Relaxed structures: SnSi6C

One point defect at a time was put into SnSi6C: C vacancy; Si-on-C antisite. The perfect cell has 32 atoms. Its lattice was held, and the atoms relaxed.

SnSi6C (P1), relaxed in r2SCAN (our DFT code):
32
Lattice="-6.1484 -5.5663 -0.0059 -5.0361 1.8554 -6.5062 1.1123 -7.4217 -6.5003" pbc="T T T"
Si -5.539 -7.415 -11.82
C -5.052 -5.566 -10.965
Si -9.313 -7.412 -10.62
Si -3.164 -5.557 -10.614
Si -8.457 -9.268 -9.488
Si -2.308 -7.412 -9.482
Si -8.457 -5.557 -9.488
Si -6.115 -9.292 -9.376
Si -6.115 -5.581 -9.376
Sn -5.59 -11.147 -7.704
Sn -5.59 -7.436 -7.704
Sn -5.59 -3.726 -7.704
Si -3.065 -7.42 -7.28
Si -9.213 -5.565 -7.286
Si -3.065 -3.709 -7.28
Si -2.767 -9.275 -5.931
Si -2.767 -5.564 -5.931
Si -8.915 -3.708 -5.937
Si -2.767 -1.853 -5.931
Si -6.651 -7.415 -5.32
Si -0.503 -5.56 -5.314
Si -6.651 -3.704 -5.32
C -6.164 -9.277 -4.464
C -6.164 -5.566 -4.464
C -6.164 -1.855 -4.464
Si -4.277 -5.557 -4.114
Si -4.277 -1.846 -4.114
Si -3.42 -3.702 -2.982
Si -7.227 -5.581 -2.875
Si -1.079 -3.725 -2.87
Sn -0.554 -1.87 -1.198
Si -4.177 -3.709 -0.78

SnSi6C (P1), relaxed in PBEsol (our DFT code):
32
Lattice="-6.1167 -5.4732 -0.0082 -5.0124 1.8244 -6.5613 1.1042 -7.2976 -6.5531" pbc="T T T"
Si -5.515 -7.287 -11.884
C -5.035 -5.468 -11.074
Si -9.28 -7.294 -10.727
Si -3.163 -5.47 -10.719
Si -8.425 -9.122 -9.57
Si -2.309 -7.298 -9.562
Si -8.425 -5.474 -9.57
Si -6.092 -9.137 -9.494
Si -6.092 -5.488 -9.494
Sn -5.563 -10.962 -7.738
Sn -5.563 -7.314 -7.738
Sn -5.563 -3.665 -7.738
Si -9.139 -5.466 -7.356
Si -3.022 -7.29 -7.348
Si -3.022 -3.641 -7.348
Si -2.753 -9.117 -5.964
Si -2.753 -5.468 -5.964
Si -8.869 -3.643 -5.972
Si -2.753 -1.819 -5.964
Si -6.619 -7.287 -5.331
Si -0.502 -5.463 -5.323
Si -6.619 -3.638 -5.331
C -6.14 -9.117 -4.521
C -6.14 -5.468 -4.521
C -6.14 -1.819 -4.521
Si -4.267 -5.47 -4.166
Si -4.267 -1.821 -4.166
Si -3.413 -3.649 -3.009
Si -7.196 -5.488 -2.941
Si -1.08 -3.664 -2.933
Sn -0.551 -1.84 -1.177
Si -4.127 -3.641 -0.795

SnSi6C (P1), relaxed in optPBE-vdW (VASP):
32
Lattice="-6.1923 -5.617 -0.011 -5.0773 1.8723 -6.5758 1.115 -7.4893 -6.5649" pbc="T T T"
Si -5.591 -7.503 -11.938
C -5.094 -5.632 -11.075
Si -9.384 -7.503 -10.734
Si -3.192 -5.631 -10.723
Si -8.529 -9.373 -9.593
Si -2.337 -7.501 -9.582
Si -8.529 -5.629 -9.593
Si -6.169 -9.323 -9.48
Si -6.169 -5.578 -9.48
Sn -5.638 -11.195 -7.785
Sn -5.638 -7.45 -7.785
Sn -5.638 -3.705 -7.785
Si -3.087 -7.501 -7.357
Si -9.279 -5.628 -7.368
Si -3.087 -3.756 -7.357
Si -2.791 -9.375 -5.997
Si -2.791 -5.63 -5.997
Si -8.984 -3.758 -6.008
Si -2.791 -1.885 -5.997
Si -6.706 -7.503 -5.373
Si -0.513 -5.63 -5.362
Si -6.706 -3.758 -5.373
C -6.209 -9.377 -4.51
C -6.209 -5.632 -4.51
C -6.209 -1.888 -4.51
Si -4.307 -5.631 -4.159
Si -4.307 -1.886 -4.159
Si -3.452 -3.756 -3.017
Si -7.284 -5.578 -2.915
Si -1.092 -3.706 -2.904
Sn -0.56 -1.833 -1.209
Si -4.202 -3.756 -0.792

A neutral C vacancy in SnSi6C (P1), 32-atom cell, relaxed in r2SCAN (our DFT code):
31
Lattice="-6.1484 -5.5663 -0.0059 -5.0361 1.8554 -6.5062 1.1123 -7.4217 -6.5003" pbc="T T T"
Si -5.579 -7.48 -11.742
C -5.095 -5.666 -10.888
Si -3.188 -5.569 -10.579
Si -9.252 -7.423 -10.441
Si -2.34 -7.442 -9.458
Si -8.45 -9.322 -9.4
Si -8.444 -5.49 -9.434
Si -6.107 -5.377 -9.267
Si -6.128 -9.334 -9.25
Sn -5.694 -7.343 -7.662
Sn -5.678 -0.349 -7.691
Sn -5.524 -11.263 -7.643
Sn -5.559 -3.349 -7.644
Si -3.186 -7.484 -7.285
Si -9.329 -5.501 -7.291
Si -3.026 -3.697 -7.19
Si -2.855 -5.652 -5.959
Si -2.814 -9.311 -5.893
Si -8.936 -3.683 -5.919
Si -2.826 -1.752 -5.941
Si -6.77 -7.112 -5.303
Si -0.618 -5.871 -5.332
Si -6.679 -3.665 -5.247
C -6.199 -5.449 -4.381
C -6.2 -1.874 -4.361
Si -4.284 -5.526 -4.088
Si -0.473 -3.714 -4.128
Si -4.281 -1.875 -4.088
Si -3.188 -3.702 -3.087
Si -7.257 -5.711 -2.789
Si -4.063 -3.715 -0.84

A neutral C vacancy in SnSi6C (P1), 32-atom cell, relaxed in PBEsol (our DFT code):
31
Lattice="-6.1167 -5.4732 -0.0082 -5.0124 1.8244 -6.5613 1.1042 -7.2976 -6.5531" pbc="T T T"
Si -5.558 -7.363 -11.82
C -5.079 -5.594 -10.979
Si -3.186 -5.476 -10.683
Si -9.249 -7.299 -10.535
Si -8.412 -9.168 -9.484
Si -2.325 -7.315 -9.546
Si -8.407 -5.396 -9.521
Si -6.076 -5.283 -9.359
Si -6.095 -9.192 -9.343
Sn -5.695 -0.343 -7.751
Sn -5.475 -11.079 -7.683
Sn -5.685 -7.223 -7.712
Sn -5.533 -3.298 -7.699
Si -3.167 -7.374 -7.366
Si -9.303 -5.395 -7.379
Si -2.985 -3.633 -7.26
Si -2.849 -5.568 -6.009
Si -8.893 -3.617 -5.969
Si -2.818 -1.706 -5.994
Si -2.813 -9.162 -5.927
Si -0.62 -5.778 -5.361
Si -6.734 -6.985 -5.327
Si -6.646 -3.602 -5.283
C -6.16 -5.333 -4.413
C -6.167 -1.847 -4.406
Si -4.255 -5.415 -4.128
Si -0.53 -3.656 -4.108
Si -4.254 -1.854 -4.136
Si -3.094 -3.635 -3.118
Si -7.214 -5.604 -2.827
Si -3.996 -3.648 -0.875

A neutral C vacancy in SnSi6C (P1), 32-atom cell, relaxed in optPBE-vdW (VASP):
31
Lattice="-6.1923 -5.617 -0.011 -5.0773 1.8723 -6.5758 1.115 -7.4893 -6.5649" pbc="T T T"
Si -5.622 -7.545 -11.869
C -5.138 -5.715 -11.001
Si -3.215 -5.619 -10.685
Si -9.31 -7.49 -10.559
Si -2.373 -7.509 -9.555
Si -8.519 -9.406 -9.5
Si -8.517 -5.543 -9.533
Si -6.179 -9.42 -9.356
Si -6.162 -5.437 -9.37
Sn -5.738 -0.35 -7.792
Sn -5.574 -11.362 -7.723
Sn -5.74 -7.417 -7.74
Sn -5.612 -3.38 -7.744
Si -3.207 -7.549 -7.357
Si -9.405 -5.554 -7.37
Si -3.051 -3.731 -7.265
Si -2.83 -9.393 -5.958
Si -2.883 -5.7 -6.02
Si -9.007 -3.72 -5.986
Si -2.856 -1.771 -6.003
Si -6.826 -7.181 -5.357
Si -0.63 -5.919 -5.379
Si -6.731 -3.701 -5.313
C -6.247 -5.499 -4.433
C -6.245 -1.892 -4.412
Si -0.454 -3.749 -4.166
Si -4.315 -5.575 -4.126
Si -4.313 -1.894 -4.128
Si -3.223 -3.734 -3.102
Si -7.319 -5.75 -2.832
Si -4.095 -3.749 -0.84

A neutral Si-on-C antisite in SnSi6C (P1), 32-atom cell, relaxed in r2SCAN (our DFT code):
32
Lattice="-6.1484 -5.5663 -0.0059 -5.0361 1.8554 -6.5062 1.1123 -7.4217 -6.5003" pbc="T T T"
Si -5.492 -7.467 -11.835
C -5.041 -5.685 -10.988
Si -3.156 -5.599 -10.632
Si -9.008 -7.419 -10.545
Si -8.403 -9.355 -9.467
Si -2.323 -7.433 -9.481
Si -8.37 -5.491 -9.468
Si -6.098 -9.308 -9.361
Si -6.047 -5.499 -9.375
Sn -5.661 -7.394 -7.774
Sn -5.642 -11.16 -7.713
Sn -5.486 -3.728 -7.643
Si -3.157 -7.464 -7.312
Si -9.251 -5.536 -7.329
Si -2.954 -3.712 -7.247
Si -2.691 -9.289 -5.965
Si -2.82 -5.634 -5.965
Si -2.802 -1.796 -5.965
Si -8.897 -3.727 -5.937
Si -6.712 -7.101 -5.442
Si -0.583 -5.895 -5.415
Si -6.631 -3.677 -5.327
Si -6.196 -9.276 -4.517
C -6.175 -5.455 -4.484
C -6.152 -1.874 -4.462
Si -4.286 -5.556 -4.124
Si -4.265 -1.864 -4.111
Si -7.253 -5.532 -2.908
Si -3.521 -3.721 -2.911
Si -1.245 -3.702 -2.576
Sn -0.564 -1.751 -1.189
Si -4.275 -3.732 -0.729

A neutral Si-on-C antisite in SnSi6C (P1), 32-atom cell, relaxed in PBEsol (our DFT code):
32
Lattice="-6.1167 -5.4732 -0.0082 -5.0124 1.8244 -6.5613 1.1042 -7.2976 -6.5531" pbc="T T T"
Si -5.46 -7.374 -11.931
C -5.018 -5.636 -11.094
Si -3.153 -5.531 -10.74
Si -8.974 -7.296 -10.639
Si -8.379 -9.223 -9.557
Si -6.079 -9.163 -9.485
Si -2.323 -7.318 -9.548
Si -8.325 -5.392 -9.55
Si -6.007 -5.356 -9.492
Sn -5.677 -7.26 -7.837
Sn -5.639 -10.951 -7.732
Sn -5.392 -3.663 -7.667
Si -3.159 -7.345 -7.383
Si -9.192 -5.437 -7.409
Si -2.836 -3.65 -7.298
Si -2.678 -9.131 -5.999
Si -2.827 -5.553 -5.996
Si -8.849 -3.672 -5.976
Si -2.798 -1.753 -5.997
Si -6.682 -6.95 -5.48
Si -0.604 -5.832 -5.427
Si -6.594 -3.6 -5.362
Si -6.179 -9.122 -4.589
C -6.15 -5.332 -4.522
C -6.12 -1.854 -4.516
Si -4.28 -5.459 -4.161
Si -4.246 -1.845 -4.149
Si -7.226 -5.398 -2.961
Si -3.505 -3.669 -2.915
Si -1.225 -3.656 -2.621
Sn -0.566 -1.702 -1.193
Si -4.254 -3.668 -0.732

A neutral Si-on-C antisite in SnSi6C (P1), 32-atom cell, relaxed in optPBE-vdW (VASP):
32
Lattice="-6.1923 -5.617 -0.011 -5.0773 1.8723 -6.5758 1.115 -7.4893 -6.5649" pbc="T T T"
Si -5.54 -7.548 -11.953
C -5.083 -5.75 -11.099
Si -9.082 -7.494 -10.663
Si -3.183 -5.66 -10.742
Si -8.476 -9.444 -9.573
Si -2.353 -7.509 -9.58
Si -8.443 -5.551 -9.574
Si -6.153 -9.374 -9.464
Si -6.101 -5.521 -9.48
Sn -5.707 -7.436 -7.86
Sn -5.691 -11.233 -7.782
Sn -5.527 -3.735 -7.726
Si -3.181 -7.539 -7.388
Si -9.319 -5.592 -7.412
Si -2.969 -3.753 -7.321
Si -2.712 -9.382 -6.029
Si -2.844 -5.695 -6.029
Si -8.966 -3.769 -6.009
Si -2.827 -1.819 -6.031
Si -6.765 -7.176 -5.5
Si -0.594 -5.959 -5.456
Si -6.684 -3.722 -5.384
Si -6.245 -9.368 -4.572
C -6.222 -5.515 -4.531
C -6.197 -1.906 -4.507
Si -4.317 -5.615 -4.168
Si -4.295 -1.892 -4.155
Si -7.312 -5.55 -2.945
Si -3.552 -3.763 -2.943
Si -1.258 -3.709 -2.612
Sn -0.572 -1.74 -1.198
Si -4.302 -3.771 -0.74
